Crystal record: HfRu4Ge3 (Pmmm)

This crystal was modelled from TiRu4Si3 (Pmmm) by replacing Si by Ge, then replacing Ti by Hf.

The geometry is from r2SCAN (VASP, 500 eV cutoff) under symmetry constraints. Values from the machine-learned potential PET-MAD-S 1.6 follow a separate relaxation.

Computing times, on virtual CPUs of a shared Intel Xeon server
Method | k-points | One run
r2SCAN (VASP) | 12×9×5 | not given
r2SCAN (GPAW) | 12×9×5 | 3.1 min on 8 CPUs
SCAN (GPAW) | 12×9×5 | 3.5 min on 8 CPUs
v2-sregTM (VASP) | 12×9×5 | not given
HSE06 (VASP) | 10×8×4 | not given
PET-MAD-S 1.6 | n/a | under 1 s on 1 CPU
One run is the wall time to compute the 8-atom cell from scratch, at fixed geometry with those k-points, plus any analysis of its bands, orbitals and charges, which differs between methods. HSE06 (VASP) takes its exact exchange from every second k-point along each axis.

The density of states is a broadened average over interpolated bands, and can be 20% or more from the value at the Fermi level itself.

The crystal is orthorhombic (Pmmm). Its primitive cell in POSCAR format:
HfRu4Ge3
1.0
3.1169 0 0
0 4.3208 0
0 0 8.5467
Ge Hf Ru
3 1 4
Direct
0 0 0.5
0 0.5 0.2502
0 0.5 0.7498
0 0 0
0.5 0.5 0
0.5 0.5 0.5
0.5 0 0.2593
0.5 0 0.7407

Formation energy (eV/atom): r2SCAN gives −0.415, PET-MAD-S 1.6 gives −0.391
Volume per atom (Å³): r2SCAN gives 14.39, PET-MAD-S 1.6 gives 14.46
Bulk modulus (GPa): PET-MAD-S 1.6 gives 200
Density of states at E_F (states/eV per atom): r2SCAN gives 0.19

It has no band gap in r2SCAN, and the states at the Fermi level are mainly Ru d. It has none in HSE06 either.

At 0 K, PET-MAD-S 1.6 finds no imaginary vibration in a supercell of 64 atoms.